Relaxed structures: HfTiNbSn

Films of HfTiNbSn with (110) faces were cut to different thicknesses. Each has the bulk's composition, and bare surfaces. The in-plane lattice was held at the bulk's, and all atoms relaxed.

The (110) surface of HfTiNbSn (P4mm), 4.9 Å film, relaxed in r2SCAN:
8
Lattice="6.3136 0 0 0 4.9718 0 0 0 15.4633" pbc="T T F"
Sn 1.739 0 6.119
Nb 4.768 0 6.544
Hf 0.063 2.486 6.605
Ti 3.299 2.486 6.75
Ti 3.299 0 8.713
Hf 0.063 0 8.858
Nb 4.768 2.486 8.919
Sn 1.739 2.486 9.344

The (110) surface of HfTiNbSn (P4mm), 4.9 Å film, relaxed in PBEsol:
8
Lattice="6.2485 0 0 0 4.9265 0 0 0 15.4633" pbc="T T F"
Sn 1.729 0 6.153
Hf 0.084 2.463 6.569
Nb 4.723 0 6.659
Ti 3.231 2.463 6.743
Ti 3.231 0 8.72
Nb 4.723 2.463 8.804
Hf 0.084 0 8.894
Sn 1.729 2.463 9.31

The (110) surface of HfTiNbSn (P4mm), 7.4 Å film, relaxed in r2SCAN:
12
Lattice="6.3136 0 0 0 4.9718 0 0 0 17.9265" pbc="T T F"
Sn 1.743 0 6.143
Hf 0.028 2.486 6.529
Nb 4.763 0 6.598
Ti 3.306 2.486 6.643
Hf 0.056 0 8.963
Ti 3.348 0 8.963
Sn 1.728 2.486 8.963
Nb 4.796 2.486 8.963
Nb 4.763 0 11.328
Ti 3.306 2.486 11.283
Hf 0.028 2.486 11.398
Sn 1.743 0 11.783

The (110) surface of HfTiNbSn (P4mm), 7.4 Å film, relaxed in PBEsol:
12
Lattice="6.2485 0 0 0 4.9265 0 0 0 17.9265" pbc="T T F"
Sn 1.731 0 6.181
Hf 0.021 2.463 6.541
Nb 4.713 0 6.648
Ti 3.275 2.463 6.661
Hf 0.063 0 8.963
Ti 3.303 0 8.963
Sn 1.709 2.463 8.963
Nb 4.747 2.463 8.963
Nb 4.713 0 11.279
Ti 3.275 2.463 11.266
Hf 0.021 2.463 11.386
Sn 1.731 0 11.746

The (110) surface of HfTiNbSn (P4mm), 9.9 Å film, relaxed in r2SCAN:
16
Lattice="6.3136 0 0 0 4.9718 0 0 0 20.3898" pbc="T T F"
Sn 1.744 0 6.114
Hf 0.045 2.486 6.539
Nb 4.749 0 6.574
Ti 3.282 2.486 6.675
Hf 0.042 0 8.899
Ti 3.335 0 8.905
Sn 1.744 2.486 9.01
Nb 4.798 2.486 9
Sn 1.744 0 11.38
Nb 4.798 0 11.39
Hf 0.042 2.486 11.491
Ti 3.335 2.486 11.484
Ti 3.282 0 13.715
Nb 4.749 2.486 13.816
Hf 0.045 0 13.85
Sn 1.744 2.486 14.275

The (110) surface of HfTiNbSn (P4mm), 9.9 Å film, relaxed in PBEsol:
16
Lattice="6.2485 0 0 0 4.9265 0 0 0 20.3898" pbc="T T F"
Sn 1.732 0 6.169
Hf 0.037 2.463 6.559
Nb 4.698 0 6.654
Ti 3.254 2.463 6.695
Hf 0.048 0 8.925
Ti 3.289 0 8.928
Sn 1.726 2.463 9.004
Nb 4.749 2.463 9
Sn 1.726 0 11.386
Nb 4.749 0 11.39
Hf 0.048 2.463 11.465
Ti 3.289 2.463 11.462
Ti 3.254 0 13.695
Nb 4.698 2.463 13.736
Hf 0.037 0 13.831
Sn 1.732 2.463 14.221

The (110) surface of HfTiNbSn (P4mm), 12.3 Å film, relaxed in r2SCAN:
20
Lattice="6.3136 0 0 0 4.9718 0 0 0 22.8531" pbc="T T F"
Sn 1.742 0 6.102
Nb 4.752 0 6.544
Hf 0.031 2.486 6.512
Ti 3.295 2.486 6.646
Hf 0.033 0 8.892
Ti 3.347 0 8.907
Sn 1.742 2.486 8.976
Nb 4.79 2.486 8.97
Sn 1.758 0 11.427
Nb 4.781 0 11.427
Hf 0.004 2.486 11.427
Ti 3.337 2.486 11.427
Ti 3.347 0 13.946
Sn 1.742 2.486 13.877
Nb 4.79 2.486 13.883
Hf 0.033 0 13.961
Ti 3.295 2.486 16.208
Nb 4.752 0 16.309
Hf 0.031 2.486 16.341
Sn 1.742 0 16.751

The (110) surface of HfTiNbSn (P4mm), 12.3 Å film, relaxed in PBEsol:
20
Lattice="6.2485 0 0 0 4.9265 0 0 0 22.8531" pbc="T T F"
Sn 1.73 0 6.166
Hf 0.025 2.463 6.548
Nb 4.7 0 6.626
Ti 3.268 2.463 6.686
Hf 0.038 0 8.924
Ti 3.306 0 8.938
Sn 1.723 2.463 8.996
Nb 4.741 2.463 8.991
Sn 1.74 0 11.427
Nb 4.733 0 11.427
Hf 0.003 2.463 11.427
Ti 3.302 2.463 11.427
Hf 0.038 0 13.93
Ti 3.306 0 13.916
Sn 1.723 2.463 13.857
Nb 4.741 2.463 13.862
Nb 4.7 0 16.227
Ti 3.268 2.463 16.167
Hf 0.025 2.463 16.305
Sn 1.73 0 16.687
